Relaxed structures: Fe3Ni2

Biaxial strain was applied to Fe3Ni2 in the (100) plane. Positive strain is tensile. Indices refer to the conventional cell of the ordered crystal (P4/mmm). On the cubic axes of the simpler crystal in which Fe and Ni aren't told apart, (100) is of the type {110}. The atoms and the rest of the lattice relaxed, so that the only stress is the imposed one.

Fe3Ni2 (P4/mmm), -0.75% biaxial strain in the (100) plane, spin-polarized, relaxed in PBE (VASP):
{"group": "Pmmm", "cell": {"a": 2.482, "b": 2.51, "c": 18.112}, "sites": [["Fe", "1c", 0, 0, 0.5], ["Fe", "1f", 0.5, 0.5, 0], ["Fe", "2q", 0, 0, 0.1063], ["Fe", "2q", 0, 0, 0.3029], ["Ni", "2t", 0.5, 0.5, 0.2044], ["Ni", "2t", 0.5, 0.5, 0.4015]]}

Fe3Ni2 (P4/mmm), +0.75% biaxial strain in the (100) plane, spin-polarized, relaxed in PBE (VASP):
{"group": "Pmmm", "cell": {"a": 2.491, "b": 2.519, "c": 18.385}, "sites": [["Fe", "1c", 0, 0, 0.5], ["Fe", "1f", 0.5, 0.5, 0], ["Fe", "2q", 0, 0, 0.1065], ["Fe", "2q", 0, 0, 0.303], ["Ni", "2t", 0.5, 0.5, 0.2046], ["Ni", "2t", 0.5, 0.5, 0.4016]]}

Fe3Ni2 (P4/mmm), +1.5% biaxial strain in the (100) plane, spin-polarized, relaxed in PBE (VASP):
{"group": "Pmmm", "cell": {"a": 2.483, "b": 2.538, "c": 18.522}, "sites": [["Fe", "1c", 0, 0, 0.5], ["Fe", "1f", 0.5, 0.5, 0], ["Fe", "2q", 0, 0, 0.1066], ["Fe", "2q", 0, 0, 0.3031], ["Ni", "2t", 0.5, 0.5, 0.2048], ["Ni", "2t", 0.5, 0.5, 0.4016]]}

Fe3Ni2 (P4/mmm), +1.5% biaxial strain in the (100) plane, other dimensions held, spin-polarized, relaxed in PBE (VASP):
{"group": "Pmmm", "cell": {"a": 2.5, "b": 2.538, "c": 18.522}, "sites": [["Fe", "1c", 0, 0, 0.5], ["Fe", "1f", 0.5, 0.5, 0], ["Fe", "2q", 0, 0, 0.1066], ["Fe", "2q", 0, 0, 0.3031], ["Ni", "2t", 0.5, 0.5, 0.2047], ["Ni", "2t", 0.5, 0.5, 0.4016]]}
